Relaxed structures: Nb2AsP

In Nb2AsP, one As atom in 9 was replaced by Si or S. All runs used one cell of 36 atoms, in which the atoms and the lattice relaxed.

Nb2AsP (Imm2), relaxed in r2SCAN:
{"group": "Imm2", "cell": {"a": 3.378, "b": 3.419, "c": 11.615}, "sites": [["As", "2b", 0, 0.5, 0.6672], ["Nb", "2a", 0, 0, 0.4957], ["Nb", "2b", 0, 0.5, 0.2544], ["P", "2a", 0, 0, 0.9174]]}

Si substituting for As in Nb2AsP (Imm2), 1 in 9, relaxed in r2SCAN:
{"group": "Imm2", "cell": {"a": 10.133, "b": 10.26, "c": 11.589}, "sites": [["As", "4c", 0.1677, 0, 0.5001], ["As", "4d", 0, 0.1671, 0.0005], ["As", "8e", 0.1667, 0.3333, 0.5009], ["Nb", "2a", 0, 0, 0.8296], ["Nb", "2b", 0, 0.5, 0.5881], ["Nb", "4c", 0.1666, 0, 0.0876], ["Nb", "4c", 0.1666, 0.5, 0.3293], ["Nb", "4d", 0, 0.1661, 0.5876], ["Nb", "4d", 0, 0.3342, 0.8297], ["Nb", "8e", 0.1659, 0.3342, 0.0869], ["Nb", "8e", 0.1666, 0.1669, 0.3293], ["P", "2a", 0, 0, 0.2508], ["P", "4c", 0.1664, 0.5, 0.7521], ["P", "4d", 0, 0.3342, 0.2498], ["P", "8e", 0.1668, 0.1663, 0.7507], ["Si", "2b", 0, 0.5, 0.9998]]}

Si substituting for As in Nb2AsP (Imm2), 1 in 9, relaxed in PBEsol:
{"group": "Imm2", "cell": {"a": 10.062, "b": 10.215, "c": 11.425}, "sites": [["As", "4c", 0.1678, 0, 0.5003], ["As", "4d", 0, 0.1671, 0.0008], ["As", "8e", 0.1667, 0.3333, 0.5011], ["Nb", "2a", 0, 0, 0.8293], ["Nb", "2b", 0, 0.5, 0.5878], ["Nb", "4c", 0.1666, 0, 0.0873], ["Nb", "4c", 0.1666, 0.5, 0.329], ["Nb", "4d", 0, 0.166, 0.5872], ["Nb", "4d", 0, 0.3339, 0.8292], ["Nb", "8e", 0.1662, 0.3339, 0.0867], ["Nb", "8e", 0.1666, 0.1669, 0.3289], ["P", "2a", 0, 0, 0.2513], ["P", "4c", 0.1663, 0.5, 0.7526], ["P", "4d", 0, 0.3342, 0.2502], ["P", "8e", 0.1667, 0.1663, 0.7511], ["Si", "2b", 0, 0.5, 0.0001]]}

S substituting for As in Nb2AsP (Imm2), 1 in 9, relaxed in r2SCAN:
{"group": "Imm2", "cell": {"a": 10.118, "b": 10.221, "c": 11.598}, "sites": [["As", "4c", 0.1658, 0, 0.4999], ["As", "4d", 0, 0.1667, 0.0004], ["As", "8e", 0.1676, 0.3327, 0.5009], ["Nb", "2a", 0, 0, 0.8284], ["Nb", "2b", 0, 0.5, 0.5878], ["Nb", "4c", 0.1666, 0, 0.088], ["Nb", "4c", 0.1672, 0.5, 0.329], ["Nb", "4d", 0, 0.1669, 0.5881], ["Nb", "4d", 0, 0.3358, 0.8312], ["Nb", "8e", 0.1643, 0.3362, 0.0868], ["Nb", "8e", 0.1665, 0.1669, 0.3286], ["P", "2a", 0, 0, 0.2506], ["P", "4c", 0.1667, 0.5, 0.7507], ["P", "4d", 0, 0.3339, 0.2516], ["P", "8e", 0.1667, 0.1676, 0.7504], ["S", "2b", 0, 0.5, 0.0011]]}

S substituting for As in Nb2AsP (Imm2), 1 in 9, relaxed in PBEsol:
{"group": "Imm2", "cell": {"a": 10.052, "b": 10.162, "c": 11.441}, "sites": [["As", "4c", 0.1654, 0, 0.5001], ["As", "4d", 0, 0.1667, 0.0006], ["As", "8e", 0.1678, 0.3326, 0.5012], ["Nb", "2a", 0, 0, 0.828], ["Nb", "2b", 0, 0.5, 0.5874], ["Nb", "4c", 0.1665, 0, 0.0877], ["Nb", "4c", 0.1673, 0.5, 0.3288], ["Nb", "4d", 0, 0.1671, 0.5879], ["Nb", "4d", 0, 0.3364, 0.8312], ["Nb", "8e", 0.1639, 0.3368, 0.0864], ["Nb", "8e", 0.1665, 0.167, 0.3283], ["P", "2a", 0, 0, 0.251], ["P", "4c", 0.1669, 0.5, 0.7509], ["P", "4d", 0, 0.3339, 0.2522], ["P", "8e", 0.1667, 0.1677, 0.7507], ["S", "2b", 0, 0.5, 0.0011]]}
